Computed properties of BaGa2Te4 (Cccm)

BaGa2Te4 was built from SrGa2Te4 (Cccm) by replacing Sr by Ba.

The geometry is from r2SCAN (VASP, 520 eV cutoff) under symmetry constraints. Single-point runs followed with the hybrid HSE06@PBE (GPAW). Values from PBEsol (VASP) follow a separate relaxation.

Computing times, on virtual CPUs of a shared Intel Xeon server
Method | k-points | One run
r2SCAN (VASP) | 4×4×2 | not given
PBEsol (VASP) | 4×4×2 | not given
HSE06@PBE (GPAW) | 2×2×1 | 46 s on 4 CPUs
One run is the wall time to compute the 14-atom cell from scratch, at fixed geometry with those k-points, plus any analysis of its bands, orbitals and charges, which differs between methods.

Spin-orbit coupling is left out of the properties listed below, though the crystal holds Te.

The crystal is orthorhombic (Cccm). Its primitive cell in POSCAR format:
BaGa2Te4
1.0
3.3955 -6.0794 0
3.3955 6.0794 0
0 0 12.2251
Ga Ba Te
4 2 8
Direct
0.2445 0.7572 0
0.7555 0.2428 0
0.2428 0.7555 0.5
0.7572 0.2445 0.5
0.5 0.5 0.75
0.5 0.5 0.25
0.6567 0.8239 0.5
0.3433 0.1761 0.5
0.8239 0.6567 0
0.1761 0.3433 0
0.5 0 0.1662
0 0.5 0.3338
0.5 0 0.8338
0 0.5 0.6662

Ba has 8 Te at 3.61 to 3.63 Å; Ga has 4 Te at 2.63 to 2.66 Å.

At 0 K, the machine-learned potential PET-OMat-S finds no imaginary vibration in a supercell of 56 atoms.

Property | r2SCAN | HSE06@PBE | PBEsol
Band gap (eV) | 0.91 | 1.24 | 0.34
Formation energy (eV/atom) | −0.950 | n/a | −0.761
Volume per atom (Å³) | 36.05 | n/a | 33.92
Harmonic-mean electron mass (m_e) | 0.267 | n/a | 0.218
Harmonic-mean hole mass (m_e) | n/a | n/a | 0.28

In r2SCAN the gap is indirect; the valence edge is mainly Te p; the conduction edge is mainly Ga s and Te p.